Relaxed structures: SnO

In SnO, every Sn atom was replaced by Zn, Cd or Pb. Each began in the structure of SnO, and the atoms and the lattice relaxed within its symmetry.

CdO (P4/nmm), held on the lattice of SnO, relaxed in rVV10 (doubtful):
{"group": "P4/nmm", "origin": 2, "cell": {"a": 3.89, "c": 4.947}, "sites": [["Cd", "2c", 0.25, 0.25, 0.2066], ["O", "2a", 0.25, 0.75, 0]]}
